RuPt4Pd (P4/mmm)

The starting structure is a calculated one from the Alexandria database (agm005794983).

Structure relaxed by r2SCAN in our DFT code. Also run on that structure: the hybrid HSE06 (our DFT code). Relaxed separately: PBEsol (our DFT code) and the machine-learned potential PET-OMat-S.

Computing times, on virtual CPUs of a shared AMD EPYC server
Method | k-points | One run
r2SCAN (our DFT code) | 13×13×3 | 39 s on 1 CPU
r2SCAN (VASP) | 13×13×3 | not given
PBEsol (our DFT code) | 13×13×3 | 27 s on 1 CPU
MS-B86bl (VASP) | 13×13×3 | not given
r2SCAN+D3(BJ) (our DFT code) | 13×13×3 | 22 s on 1 CPU
HSE06 (our DFT code) | 12×12×3 | 44 s on 6 CPUs
PET-OMat-S | n/a | under 1 s on 1 CPU
One run is the wall time to compute the 6-atom cell from scratch, at fixed geometry with those k-points, plus any analysis of its bands, orbitals and charges, which differs between methods.

HSE06 tends to make a metal's bands too wide and its moments too large, so a GGA is often nearer to measurement. The density of states is a broadened average over interpolated bands, and can be 20% or more from the value at the Fermi level itself.

The crystal is tetragonal (P4/mmm). Its primitive cell in JSON:
{"lattice_angstrom": [[2.7477, 0.0, 0.0], [0.0, 2.7477, 0.0], [0.0, 0.0, 11.8356]], "species": ["Ru", "Pd", "Pt", "Pt", "Pt", "Pt"], "fractional": [[0.0, 0.0, 0.0], [0.5, 0.5, 0.5], [0.0, 0.0, 0.3304], [0.0, 0.0, 0.6696], [0.5, 0.5, 0.1579], [0.5, 0.5, 0.8421]]}

At 0 K, PBEsol finds no imaginary vibration at the zone centre.

Property | Method and value
Formation energy (eV/atom) | r2SCAN gives −0.027, PBEsol gives −0.027, PET-OMat-S gives −0.034
Volume per atom (Å³) | r2SCAN gives 14.89, PBEsol gives 14.63, PET-OMat-S gives 15.21
Bulk modulus (GPa) | PBEsol gives 282, PET-OMat-S gives 233
Density of states at E_F (states/eV per atom) | r2SCAN gives 1.33, HSE06 gives 0.96, PBEsol gives 1.37
Shear modulus (GPa) | PBEsol gives 104, PET-OMat-S gives 82
Debye temperature from elasticity (K) | PBEsol gives 322, PET-OMat-S gives 288
Highest phonon at Γ (cm⁻¹) | PBEsol gives 224, PET-OMat-S gives 211

It has no band gap in r2SCAN, and the states at the Fermi level are mainly Pt d and Pd d. It has none in HSE06 either.